Relaxed structures: TaMoSe4

One point defect at a time was put into strained TaMoSe4: Se vacancy (next to 3 Mo); Mo vacancy; Mo-on-Ta antisite. The perfect cell has 24 atoms. Its lattice was held, and the atoms relaxed.

TaMoSe4 (P-6m2), under -0.75% of biaxial strain in the (0001) plane, relaxed in PBE+D3(BJ) (VASP):
{"group": "P-6m2", "cell": {"a": 3.328, "c": 12.688}, "sites": [["Mo", "1c", "1/3", "2/3", 0], ["Se", "2g", 0, 0, 0.1305], ["Se", "2h", "1/3", "2/3", 0.3648], ["Ta", "1b", 0, 0, 0.5]]}

A neutral Se vacancy (next to 3 Mo) in TaMoSe4 (P-6m2), under -0.75% of biaxial strain in the (0001) plane, 24-atom cell, relaxed in PBE+D3(BJ) (VASP):
{"group": "P3m1", "cell": {"a": 6.657, "c": 12.688}, "sites": [["Mo", "1c", "2/3", "1/3", 0.9994], ["Mo", "3d", 0.1632, 0.3263, 0.0005], ["Se", "1a", 0, 0, 0.8703], ["Se", "1c", "2/3", "1/3", 0.3637], ["Se", "1c", "2/3", "1/3", 0.6356], ["Se", "3d", 0.0067, 0.5034, 0.8706], ["Se", "3d", 0.1666, 0.3333, 0.6346], ["Se", "3d", 0.1669, 0.3338, 0.3645], ["Se", "3d", 0.501, 0.002, 0.1302], ["Ta", "1a", 0, 0, 0.4995], ["Ta", "3d", 0.5006, 0.0012, 0.4999]]}

A neutral Mo vacancy in TaMoSe4 (P-6m2), under -0.75% of biaxial strain in the (0001) plane, 24-atom cell, relaxed in PBE+D3(BJ) (VASP):
{"group": "P-6m2", "cell": {"a": 6.657, "c": 12.688}, "sites": [["Mo", "3j", 0.5006, 0.0012, 0], ["Se", "2g", 0, 0, 0.3671], ["Se", "2h", "1/3", "2/3", 0.1305], ["Se", "6n", 0.0011, 0.5005, 0.3636], ["Se", "6n", 0.3313, 0.1657, 0.1279], ["Ta", "1d", "1/3", "2/3", 0.5], ["Ta", "3k", 0.3384, 0.1692, 0.5]]}

A neutral Mo-on-Ta antisite in TaMoSe4 (P-6m2), under -0.75% of biaxial strain in the (0001) plane, 24-atom cell, relaxed in PBE+D3(BJ) (VASP):
{"group": "P-6m2", "cell": {"a": 6.657, "c": 12.688}, "sites": [["Mo", "1b", 0, 0, 0.5], ["Mo", "1e", "2/3", "1/3", 0], ["Mo", "3j", 0.1667, 0.3333, 0], ["Se", "2g", 0, 0, 0.1306], ["Se", "2i", "2/3", "1/3", 0.3624], ["Se", "6n", 0.1654, 0.3309, 0.3669], ["Se", "6n", 0.5, 0, 0.1306], ["Ta", "3k", 0.5026, 0.0053, 0.5]]}
